Relaxed structures: PbZnO2

In PbZnO2, every O atom was replaced by S or Se. Each began in the structure of PbZnO2, and the atoms and the lattice relaxed within its symmetry.

PbZnS2 (R-3m), relaxed in rev-vdW-DF2 (VASP):
{"group": "R-3m", "cell": {"a": 3.929, "c": 45.73}, "sites": [["Pb", "6c", 0, 0, 0.3965], ["S", "6c", 0, 0, 0.1326], ["S", "6c", 0, 0, 0.3018], ["Zn", "6c", 0, 0, 0.1891]]}

PbZnSe2 (R-3m), relaxed in rev-vdW-DF2 (VASP):
{"group": "R-3m", "cell": {"a": 4.105, "c": 46.137}, "sites": [["Pb", "6c", 0, 0, 0.1016], ["Se", "6c", 0, 0, 0.1985], ["Se", "6c", 0, 0, 0.3702], ["Zn", "6c", 0, 0, 0.3123]]}
